Computed properties of Ge5S7 (C2/m)

This crystal was modelled from Sn5Se7 (C2/m) by replacing Sn by Ge, then replacing Se by S.

The geometry is from r2SCAN (VASP, 500 eV cutoff) under symmetry constraints. Values from PBEsol (GPAW) and the machine-learned potential MACE-MPA-0 follow a separate relaxation.

Computing times, on virtual CPUs of a shared Intel Xeon server
Method | k-points | One run
r2SCAN (VASP) | 9×9×3 | not given
PBEsol (GPAW) | 9×9×3 | 2.5 min on 4 CPUs
MACE-MPA-0 | n/a | under 1 s on 1 CPU
One run is the wall time to compute the 12-atom cell from scratch, at fixed geometry with those k-points, plus any analysis of its bands, orbitals and charges, which differs between methods.

In a related crystal, the density of states within 0.4 eV of E_F still moved on a denser k-mesh. The formation energy's elemental references include the S8 molecule. The density of states is a broadened average over interpolated bands, and can be 20% or more from the value at the Fermi level itself.

The crystal is monoclinic, C2/m (No. 12), with a = 12.271 Å, b = 3.543 Å, c = 11.929 Å, β = 101.9°. Its sites are S 2d (0, 1/2, 1/2), 4i (0.0085, 0, 0.8002), 4i (0.2723, 0, 0.6259), 4i (0.6384, 0, 0.0288); Ge 2a (0, 0, 0), 4i (0.1316, 0, 0.4564), 4i (0.3526, 0, 0.1739).

Formation energy (eV/atom): r2SCAN gives −0.228, PBEsol gives −0.290, MACE-MPA-0 gives −0.194
Volume per atom (Å³): r2SCAN gives 21.14, PBEsol gives 19.15, MACE-MPA-0 gives 22.12
Bulk modulus (GPa): MACE-MPA-0 gives 11
Density of states within 0.4 eV of E_F (states/eV per atom): r2SCAN gives 0.16, PBEsol gives 0.26

It has no band gap in r2SCAN, and the states at the Fermi level are mainly S p and Ge s.

At 0 K, MACE-MPA-0 finds it unstable, with imaginary vibration at the zone centre (down to 91i cm⁻¹).